CaYLi2In2 (P-3m1)

CaYLi2In2 was modelled from CaYCu2Sn2 (P-3m1) by replacing Cu by Li, then replacing Sn by In.

How was it computed?
The geometry is from r2SCAN (our DFT code, 500 eV cutoff) under symmetry constraints. Values from the hybrid HSE06 (our DFT code), PBEsol (our DFT code) and the machine-learned potential PET-OMat-S follow a separate relaxation.

Computing times, on virtual CPUs of a shared AMD EPYC server
Method | k-points | One run
r2SCAN (our DFT code) | 10×10×6 | 52 s on 1 CPU
r2SCAN (VASP) | 10×10×6 | not given
PBEsol (our DFT code) | 10×10×6 | 35 s on 1 CPU
r2SCAN+SOC (our DFT code) | 10×10×6 | 93 s on 1 CPU
HSE06 (our DFT code) | 8×8×5 | 33 s on 4 CPUs
HSE12s (our DFT code) | 8×8×5 | 33 s on 4 CPUs
PET-OMat-S | n/a | under 1 s on 1 CPU
One run is the wall time to compute the 6-atom cell from scratch, at fixed geometry with those k-points, plus any analysis of its bands, orbitals and charges, which differs between methods.

HSE06 tends to make a metal's bands too wide and its moments too large, so a GGA is often nearer to measurement. The density of states is a broadened average over interpolated bands, and can be 20% or more from the value at the Fermi level itself.

Where are the atoms?
The crystal is trigonal (P-3m1). Its primitive cell in JSON:
{"lattice_angstrom": [[4.925, 0.0, 0.0], [-2.4625, 4.2652, 0.0], [0.0, 0.0, 7.2266]], "species": ["Ca", "Li", "Li", "Y", "In", "In"], "fractional": [[0.0, 0.0, 0.0], [0.3333, 0.6667, 0.2729], [0.6667, 0.3333, 0.7271], [0.0, 0.0, 0.5], [0.3333, 0.6667, 0.7126], [0.6667, 0.3333, 0.2874]]}

What does the calculation predict?
Property | r2SCAN | HSE06 | PBEsol | PET-OMat-S
Formation energy (eV/atom) | −0.427 | −0.399 | −0.364 | −0.352
Volume per atom (Å³) | 25.30 | 25.52 | 24.34 | 25.49
Bulk modulus (GPa) | n/a | n/a | n/a | 31
Density of states at E_F (states/eV per atom) | 0.58 | 0.48 | 0.67 | n/a
Highest phonon at Γ (cm⁻¹) | n/a | n/a | 353 | 332

It has no band gap in r2SCAN, and the states at the Fermi level are mainly In p and Y d. It has none in HSE06 or HSE12s either.

What is known of its stability?
At 0 K, PBEsol finds no imaginary vibration at the zone centre.